Relaxed structures: Zn2SnGeN4

Hydrostatic pressure was applied to Zn2SnGeN4. The atoms and the lattice relaxed at each pressure.

Zn2SnGeN4 (Pc), at 2.5 GPa, relaxed in PBE:
{"group": "Pc", "cell": {"a": 5.365, "b": 5.683, "c": 8.502, "beta": 129.06}, "sites": [["Ge", "2a", 0.3755, 0.1687, 0.8753], ["N", "2a", 0.0223, 0.3208, 0.6398], ["N", "2a", 0.2584, 0.1418, 0.3769], ["N", "2a", 0.4989, 0.3252, 0.1103], ["N", "2a", 0.7233, 0.1737, 0.873], ["Sn", "2a", 0.1262, 0.3323, 0.1264], ["Zn", "2a", 0.6241, 0.3254, 0.6239], ["Zn", "2a", 0.8734, 0.1586, 0.3744]]}

Zn2SnGeN4 (Pc), at 5 GPa, relaxed in PBE:
{"group": "Pc", "cell": {"a": 5.339, "b": 5.654, "c": 8.458, "beta": 129.08}, "sites": [["Ge", "2a", 0.3755, 0.1684, 0.8753], ["N", "2a", 0.0216, 0.3203, 0.6395], ["N", "2a", 0.2582, 0.1421, 0.3772], ["N", "2a", 0.4997, 0.3256, 0.1106], ["N", "2a", 0.7232, 0.1733, 0.8727], ["Sn", "2a", 0.1263, 0.3326, 0.1264], ["Zn", "2a", 0.6243, 0.3255, 0.6239], ["Zn", "2a", 0.8733, 0.1589, 0.3744]]}

Zn2SnGeN4 (Pc), at 7.5 GPa, relaxed in PBE:
{"group": "Pc", "cell": {"a": 5.314, "b": 5.627, "c": 8.417, "beta": 129.09}, "sites": [["Ge", "2a", 0.3755, 0.1681, 0.8753], ["N", "2a", 0.0209, 0.3199, 0.6392], ["N", "2a", 0.258, 0.1425, 0.3775], ["N", "2a", 0.5004, 0.326, 0.1109], ["N", "2a", 0.7231, 0.173, 0.8725], ["Sn", "2a", 0.1264, 0.3328, 0.1264], ["Zn", "2a", 0.6244, 0.3255, 0.6238], ["Zn", "2a", 0.8733, 0.1592, 0.3744]]}
